Relaxed structures: IrRh2Pt

Films of IrRh2Pt with (11-20) faces were cut to different thicknesses. Each has the bulk's composition, and bare surfaces. The in-plane lattice was held at the bulk's, and all atoms relaxed.

The (11-20) surface of IrRh2Pt (R-3m), 4.1 Å film, relaxed in r2SCAN:
12
Lattice="9.035 0.0009 0 -0.8185 4.6371 0 0 0 15.7054" pbc="T T F"
Pt 4.518 0 6.525
Rh 1.978 1.19 6.615
Ir -0.409 2.319 6.639
Rh 6.238 3.448 6.615
Ir 0 0 7.853
Rh 6.583 1.115 7.853
Pt 4.108 2.319 7.853
Rh 1.633 3.523 7.853
Rh 1.978 1.19 9.091
Ir -0.409 2.319 9.066
Rh 6.238 3.448 9.091
Pt 4.518 0 9.181

The (11-20) surface of IrRh2Pt (R-3m), 4.1 Å film, relaxed in PBEsol:
12
Lattice="8.9858 0 0 -0.8145 4.6146 0 0 0 15.7054" pbc="T T F"
Pt 4.493 0 6.535
Rh 1.97 1.181 6.611
Ir -0.407 2.307 6.634
Rh 6.201 3.433 6.611
Ir 0 0 7.853
Rh 6.551 1.118 7.853
Pt 4.086 2.307 7.853
Rh 1.62 3.496 7.853
Rh 1.97 1.181 9.095
Ir -0.407 2.307 9.072
Rh 6.201 3.433 9.095
Pt 4.493 0 9.171

The (11-20) surface of IrRh2Pt (R-3m), 5.4 Å film, relaxed in r2SCAN:
16
Lattice="9.035 0.0009 0 -0.8185 4.6371 0 0 0 17.0581" pbc="T T F"
Pt 4.518 0 6.559
Rh 1.974 1.232 6.612
Rh 6.242 3.406 6.612
Ir -0.409 2.319 6.761
Ir 0 0 7.657
Pt 4.108 2.319 7.719
Rh 6.612 1.099 7.766
Rh 1.605 3.539 7.766
Pt 4.518 0 9.339
Rh 2.014 1.221 9.293
Rh 6.203 3.418 9.293
Ir -0.409 2.319 9.401
Ir 0 0 10.297
Rh 6.652 1.087 10.447
Rh 1.565 3.551 10.447
Pt 4.108 2.319 10.499

The (11-20) surface of IrRh2Pt (R-3m), 5.4 Å film, relaxed in PBEsol:
16
Lattice="8.9858 0 0 -0.8145 4.6146 0 0 0 17.0581" pbc="T T F"
Pt 4.493 0 6.565
Rh 1.972 1.216 6.616
Rh 6.199 3.399 6.616
Ir -0.407 2.307 6.75
Ir 0 0 7.683
Pt 4.086 2.307 7.74
Rh 6.575 1.101 7.791
Rh 1.597 3.514 7.791
Pt 4.493 0 9.318
Rh 2.004 1.206 9.267
Rh 6.167 3.408 9.267
Ir -0.407 2.307 9.375
Ir 0 0 10.309
Rh 6.606 1.091 10.442
Rh 1.565 3.523 10.442
Pt 4.086 2.307 10.493

The (11-20) surface of IrRh2Pt (R-3m), 6.8 Å film, relaxed in r2SCAN:
20
Lattice="9.035 0.0009 0 -0.8185 4.6371 0 0 0 18.4109" pbc="T T F"
Pt 4.518 0 6.571
Rh 1.963 1.195 6.613
Rh 6.253 3.443 6.613
Ir -0.409 2.319 6.669
Pt 4.108 2.319 7.737
Ir 0 0 7.778
Rh 6.616 1.136 7.799
Rh 1.6 3.502 7.799
Pt 4.518 0 9.205
Rh 2.002 1.169 9.205
Ir -0.409 2.319 9.205
Rh 6.215 3.469 9.205
Ir 0 0 10.633
Rh 6.616 1.136 10.612
Rh 1.6 3.502 10.612
Pt 4.108 2.319 10.674
Ir -0.409 2.319 11.742
Pt 4.518 0 11.84
Rh 1.963 1.195 11.798
Rh 6.253 3.443 11.798

The (11-20) surface of IrRh2Pt (R-3m), 6.8 Å film, relaxed in PBEsol:
20
Lattice="8.9858 0 0 -0.8145 4.6146 0 0 0 18.4109" pbc="T T F"
Pt 4.493 0 6.571
Rh 1.963 1.179 6.625
Rh 6.208 3.436 6.625
Ir -0.407 2.307 6.672
Ir 0 0 7.799
Rh 6.574 1.134 7.812
Pt 4.086 2.307 7.751
Rh 1.597 3.481 7.812
Pt 4.493 0 9.205
Rh 2 1.164 9.205
Ir -0.407 2.307 9.205
Rh 6.171 3.451 9.205
Ir 0 0 10.612
Rh 6.574 1.134 10.598
Rh 1.597 3.481 10.598
Pt 4.086 2.307 10.66
Ir -0.407 2.307 11.739
Pt 4.493 0 11.84
Rh 1.963 1.179 11.786
Rh 6.208 3.436 11.786

The (11-20) surface of IrRh2Pt (R-3m), 8.1 Å film, relaxed in r2SCAN:
24
Lattice="9.035 0.0009 0 -0.8185 4.6371 0 0 0 19.7636" pbc="T T F"
Pt 4.518 0 6.526
Rh 1.95 1.186 6.615
Rh 6.266 3.452 6.615
Ir -0.409 2.319 6.68
Pt 4.108 2.319 7.742
Ir 0 0 7.845
Rh 6.601 1.136 7.835
Rh 1.615 3.502 7.835
Pt 4.518 0 9.216
Rh 2.013 1.158 9.196
Ir -0.409 2.319 9.22
Rh 6.203 3.48 9.196
Ir 0 0 10.544
Pt 4.108 2.319 10.547
Rh 6.612 1.162 10.568
Rh 1.604 3.476 10.568
Rh 2.025 1.184 11.928
Ir -0.409 2.319 11.918
Rh 6.192 3.454 11.928
Pt 4.518 0 12.021
Ir 0 0 13.083
Rh 6.676 1.133 13.148
Rh 1.541 3.505 13.148
Pt 4.108 2.319 13.238

The (11-20) surface of IrRh2Pt (R-3m), 8.1 Å film, relaxed in PBEsol:
24
Lattice="8.9858 0 0 -0.8145 4.6146 0 0 0 19.7636" pbc="T T F"
Pt 4.493 0 6.545
Rh 1.948 1.176 6.629
Rh 6.223 3.439 6.629
Ir -0.407 2.307 6.684
Rh 6.565 1.133 7.844
Pt 4.086 2.307 7.754
Rh 1.606 3.481 7.844
Ir 0 0 7.855
Pt 4.493 0 9.221
Rh 2.006 1.153 9.207
Ir -0.407 2.307 9.227
Rh 6.165 3.461 9.207
Ir 0 0 10.537
Pt 4.086 2.307 10.542
Rh 6.573 1.154 10.556
Rh 1.599 3.46 10.556
Rh 2.014 1.174 11.919
Ir -0.407 2.307 11.908
Rh 6.158 3.441 11.919
Pt 4.493 0 12.01
Ir 0 0 13.08
Rh 6.63 1.131 13.135
Rh 1.541 3.483 13.135
Pt 4.086 2.307 13.219
